Relaxed structures: NbTe2

Films of NbTe2 with (010) faces were cut to different thicknesses. Each has the bulk's composition, and bare surfaces. The in-plane lattice was held at the bulk's, and all atoms relaxed.

NbTe2 (C2/m), relaxed in PBEsol (GPAW):
{"group": "C2/m", "cell": {"a": 14.451, "b": 3.594, "c": 9.239, "beta": 109.91}, "sites": [["Nb", "2a", 0, 0, 0], ["Nb", "4i", 0.1367, 0.5, 0.2876], ["Te", "4i", 0.0005, 0, 0.3097], ["Te", "4i", 0.151, 0.5, 0.0081], ["Te", "4i", 0.203, 0.5, 0.6188]]}

The (010) surface of NbTe2 (C2/m), 3.6 Å film, relaxed in PBEsol (GPAW):
18
Lattice="14.2615 -0.0433 0 -2.7725 8.8118 0 0 0 14.8233" pbc="T T F"
Te 2.182 0.728 6.064
Te 6.404 2.185 6.054
Te 10.766 3.632 6.058
Te 0.723 5.136 6.058
Te 5.085 6.584 6.054
Te 9.307 8.041 6.064
Nb 0 0 7.414
Nb 11.422 1.432 7.414
Nb 8.584 2.909 7.409
Nb 5.745 4.384 7.409
Nb 2.905 5.86 7.409
Nb 0.067 7.336 7.414
Te 9.24 0.709 8.765
Te -0.659 2.199 8.769
Te 3.563 3.657 8.759
Te 7.926 5.112 8.759
Te 12.148 6.569 8.769
Te 2.249 8.06 8.765

The (010) surface of NbTe2 (C2/m), 5.5 Å film, relaxed in PBEsol (GPAW):
27
Lattice="14.2615 -0.0433 0 -2.7725 8.8118 0 0 0 16.6466" pbc="T T F"
Te 1.737 0.814 6.253
Te 6.846 2.095 6.253
Te 10.32 3.722 6.253
Te 1.169 5.047 6.253
Te 4.643 6.674 6.253
Te 9.752 7.955 6.253
Nb 11.423 1.433 7.042
Nb 5.745 4.384 7.042
Nb 0.066 7.336 7.042
Nb 0 0 8.323
Te 9.338 0.202 8.323
Te -0.754 2.707 8.323
Nb 8.583 2.908 8.323
Te 3.66 3.153 8.323
Te 7.829 5.615 8.323
Nb 2.906 5.86 8.323
Te 12.243 6.062 8.323
Te 2.151 8.567 8.323
Nb 11.423 1.433 9.605
Nb 5.745 4.384 9.605
Nb 0.066 7.336 9.605
Te 1.737 0.814 10.394
Te 6.846 2.095 10.394
Te 10.32 3.722 10.394
Te 1.169 5.047 10.394
Te 4.643 6.674 10.394
Te 9.752 7.955 10.394

The (010) surface of NbTe2 (C2/m), 7.3 Å film, relaxed in PBEsol (GPAW):
36
Lattice="14.2615 -0.0433 0 -2.7725 8.8118 0 0 0 18.4699" pbc="T T F"
Te 6.668 1.913 6.238
Te 10.357 3.759 6.173
Te 1.132 5.009 6.173
Te 4.821 6.856 6.238
Te 1.555 0.585 6.309
Te 9.934 8.184 6.309
Nb 5.745 4.384 6.918
Nb 11.501 1.569 7.08
Nb -0.012 7.2 7.08
Nb 8.318 3.006 8.045
Nb 3.171 5.762 8.045
Te 3.755 3.106 8.157
Te 7.734 5.662 8.157
Te 9.644 0.445 8.451
Te 1.845 8.324 8.451
Te 13.387 2.612 8.557
Te -1.898 6.157 8.557
Nb 0 0 8.792
Nb 5.745 4.384 9.678
Te 6.619 1.729 9.913
Te 4.87 7.039 9.913
Te 10.362 3.896 10.019
Te 1.127 4.872 10.019
Te 1.99 1.278 10.313
Te 9.499 7.49 10.313
Nb 11.688 1.334 10.424
Nb -0.199 7.434 10.424
Nb 8.505 2.772 11.39
Nb 2.984 5.996 11.39
Nb 0 0 11.552
Te 13.338 2.428 12.232
Te 4.19 3.8 12.16
Te 7.299 4.969 12.16
Te -1.849 6.34 12.232
Te 9.649 0.582 12.297
Te 1.84 8.187 12.297
